Relaxed structures: MoO2

Films of MoO2 with (110) faces were cut to different thicknesses. Each has the bulk's composition, and bare surfaces. The in-plane lattice was held at the bulk's, and all atoms relaxed.

MoO2 (P42/mnm), relaxed in r2SCAN:
{"group": "P4_2/mnm", "cell": {"a": 4.916, "c": 2.706}, "sites": [["Mo", "2b", 0, 0, 0.5], ["O", "4f", 0.2186, 0.2186, 0]]}

The (110) surface of MoO2 (P42/mnm), 3.5 Å film, relaxed in r2SCAN:
6
Lattice="6.9517 0 0 0 2.7055 0 0 0 16.0242" pbc="T T F"
O 3.475 0 6.687
Mo -0.001 0 8.012
O 1.47 1.353 8.012
Mo 3.475 1.353 8.012
O 5.48 1.353 8.012
O 3.475 0 9.337

The (110) surface of MoO2 (P42/mnm), 3.5 Å film, relaxed in PBEsol:
6
Lattice="6.9365 0 0 0 2.6915 0 0 0 16.0242" pbc="T T F"
O 3.468 0 6.676
Mo -0.001 0 8.012
O 1.472 1.346 8.012
Mo 3.468 1.346 8.012
O 5.463 1.346 8.012
O 3.468 0 9.349

The (110) surface of MoO2 (P42/mnm), 6.9 Å film, relaxed in r2SCAN:
12
Lattice="6.9517 0 0 0 2.7055 0 0 0 19.49" pbc="T T F"
O 3.475 0 6.293
Mo 3.475 1.353 7.654
O 1.427 1.353 7.924
O 5.523 1.353 7.924
Mo 6.951 0 8.379
O 3.475 0 9.287
O 6.951 0 10.203
Mo 3.475 0 11.111
O 2.047 1.353 11.566
O 4.903 1.353 11.566
Mo 6.951 1.353 11.836
O 6.951 0 13.197

The (110) surface of MoO2 (P42/mnm), 6.9 Å film, relaxed in PBEsol:
12
Lattice="6.9365 0 0 0 2.6915 0 0 0 19.49" pbc="T T F"
O 3.467 0 6.313
Mo 3.467 1.346 7.677
O 1.432 1.346 7.937
O 5.503 1.346 7.938
Mo 6.936 0 8.37
O 3.467 0 9.297
O 6.935 0 10.193
Mo 3.467 0 11.12
O 2.035 1.346 11.553
O 4.9 1.346 11.552
Mo 6.935 1.346 11.813
O 6.935 0 13.177

The (110) surface of MoO2 (P42/mnm), 10.4 Å film, relaxed in r2SCAN:
18
Lattice="6.9517 0 0 0 2.7055 0 0 0 22.9559" pbc="T T F"
O 3.475 0 6.525
O 1.471 1.353 7.883
Mo 3.475 1.353 7.894
O 5.478 1.353 7.883
Mo 6.95 0 8.142
O 3.475 0 9.474
O 6.95 0 9.968
Mo 3.475 0 11.478
O 1.958 1.353 11.478
O 4.991 1.353 11.478
Mo 6.95 1.353 11.478
O 6.95 0 12.988
O 3.475 0 13.482
Mo 6.95 0 14.814
O 1.471 1.353 15.073
Mo 3.475 1.353 15.062
O 5.478 1.353 15.073
O 3.475 0 16.431

The (110) surface of MoO2 (P42/mnm), 10.4 Å film, relaxed in PBEsol:
18
Lattice="6.9365 0 0 0 2.6915 0 0 0 22.9559" pbc="T T F"
O 3.467 0 6.54
O 1.472 1.346 7.907
Mo 3.467 1.346 7.912
O 5.462 1.346 7.908
Mo 6.935 0 8.146
O 3.467 0 9.486
O 6.935 0 9.977
Mo 3.467 0 11.478
O 1.956 1.346 11.478
O 4.978 1.346 11.478
Mo 6.935 1.346 11.478
O 6.935 0 12.979
O 3.467 0 13.47
Mo 6.935 0 14.81
O 1.472 1.346 15.048
Mo 3.467 1.346 15.044
O 5.462 1.346 15.049
O 3.467 0 16.416

The (110) surface of MoO2 (P42/mnm), 13.9 Å film, relaxed in r2SCAN:
24
Lattice="6.9517 0 0 0 2.7055 0 0 0 26.4217" pbc="T T F"
O 3.473 0 6.359
Mo 3.474 1.353 7.717
O 1.431 1.353 7.863
O 5.516 1.353 7.862
Mo 6.949 0 8.269
O 3.474 0 9.321
O 0 0 10.078
Mo 3.475 0 11.234
O 1.957 1.353 11.415
O 4.993 1.353 11.411
Mo 6.95 1.353 11.68
O 6.949 0 13.141
O 3.475 0 13.281
Mo 3.474 1.353 14.741
O 1.516 1.353 15.007
O 5.432 1.353 15.011
Mo 6.95 0 15.188
O 3.473 0 16.344
O 6.951 0 17.1
Mo 3.475 0 18.152
O 2.041 1.353 18.559
O 4.908 1.353 18.56
Mo 6.951 1.353 18.705
O 6.951 0 20.063

The (110) surface of MoO2 (P42/mnm), 13.9 Å film, relaxed in PBEsol:
24
Lattice="6.9365 0 0 0 2.6915 0 0 0 26.4217" pbc="T T F"
O 3.467 0 6.391
Mo 3.466 1.346 7.753
O 1.437 1.346 7.894
O 5.495 1.346 7.895
Mo 6.935 0 8.273
O 3.466 0 9.349
O 6.935 0 10.088
Mo 3.467 0 11.262
O 1.955 1.346 11.425
O 4.978 1.346 11.425
Mo 6.935 1.346 11.669
O 6.935 0 13.128
O 3.467 0 13.294
Mo 3.467 1.346 14.753
O 1.51 1.346 14.997
O 5.424 1.346 14.997
Mo 6.935 0 15.16
O 3.467 0 16.334
O 6.935 0 17.073
Mo 3.467 0 18.148
O 2.028 1.346 18.527
O 4.906 1.346 18.527
Mo 6.935 1.346 18.668
O 6.935 0 20.031
